Pb2SSe (I-42d)

Pb2SSe was modelled from Cd2SSe (I-42d) by replacing Cd by Pb.

We optimised the atoms and lattice with plane-wave r2SCAN in our DFT code, keeping the symmetry. For comparison we relaxed it with the hybrid HSE06 (our DFT code).

Computing times, on virtual CPUs of a shared AMD EPYC server
Method | k-points | One run
r2SCAN (our DFT code) | 6×6×6 | 90 s on 1 CPU
r2SCAN (VASP) | 6×6×6 | not given
r2SCAN+rVV10 (our DFT code) | 6×6×6 | 63 s on 1 CPU
TASK (VASP) | 6×6×6 | not given
B3LYP+SOC (our DFT code) | 3×3×3 | 2.9 min on 6 CPUs
HSE06 (our DFT code) | 6×6×6 | 74 s on 8 CPUs
HSE06 (VASP) | 3×3×3 | not given
One run is the wall time to compute the 8-atom cell from scratch, at fixed geometry with those k-points, plus any analysis of its bands, orbitals and charges, which differs between methods. Semilocal runs correct the energies, forces and stresses of B3LYP+SOC (our DFT code) for a coarse k-mesh, and a single run's time leaves them out.

A machine-learned potential finds that this structure, once disturbed, distorts and gains at least 152 meV per atom. Spin-orbit coupling is left out of the properties listed below, though the crystal holds Pb. The formation energy's elemental references include the S8 molecule. A review of the runs doubts the band gap from B3LYP+SOC (our DFT code), as the step to a band edge, which was taken from another method's bands, may not hold here.

The crystal is tetragonal (I-42d). Its primitive cell in JSON:
{"lattice_angstrom": [[-3.362, 3.362, 6.7154], [3.362, -3.362, 6.7154], [3.362, 3.362, -6.7154]], "species": ["S", "S", "Se", "Se", "Pb", "Pb", "Pb", "Pb"], "fractional": [[0.25, 0.75, 0.5], [0.5, 0.5, 0.0], [0.75, 0.25, 0.5], [0.0, 0.0, 0.0], [0.611, 0.625, 0.486], [0.375, 0.861, 0.986], [0.139, 0.125, 0.514], [0.875, 0.389, 0.014]]}

Property | Method and value
Band gap (eV) | r2SCAN gives 0.84, HSE06 gives 1.16
Formation energy (eV/atom) | r2SCAN gives −0.440, HSE06 gives −0.375
Volume per atom (Å³) | r2SCAN gives 37.95, HSE06 gives 38.11
Highest TO phonon at Γ (cm⁻¹) | r2SCAN gives 189, HSE06 gives 189

In r2SCAN the gap is direct; the valence edge is mainly Se p and S p; the conduction edge is mainly Pb p. TASK in the program VASP disagrees on the band gap, giving 1.88 eV. Local-orbital LDA in the program CP2K disagrees on the band gap, giving 0.15 eV.

A sample of this composition has been made, with a cell that fits Fm-3m (Safrani et al., 2015).

The polar vibrations of monochalcogenides of Ge, Sn or Pb are sensitive to the pseudopotential, the basis and, with a narrow gap or none, the k-mesh. Under one functional, two programs can differ on them by tens of cm⁻¹, and even on whether the cell is stable, so a difference between methods needn't come from the functional. At 0 K, r2SCAN finds it unstable, with imaginary vibration at the zone centre (down to 37i cm⁻¹).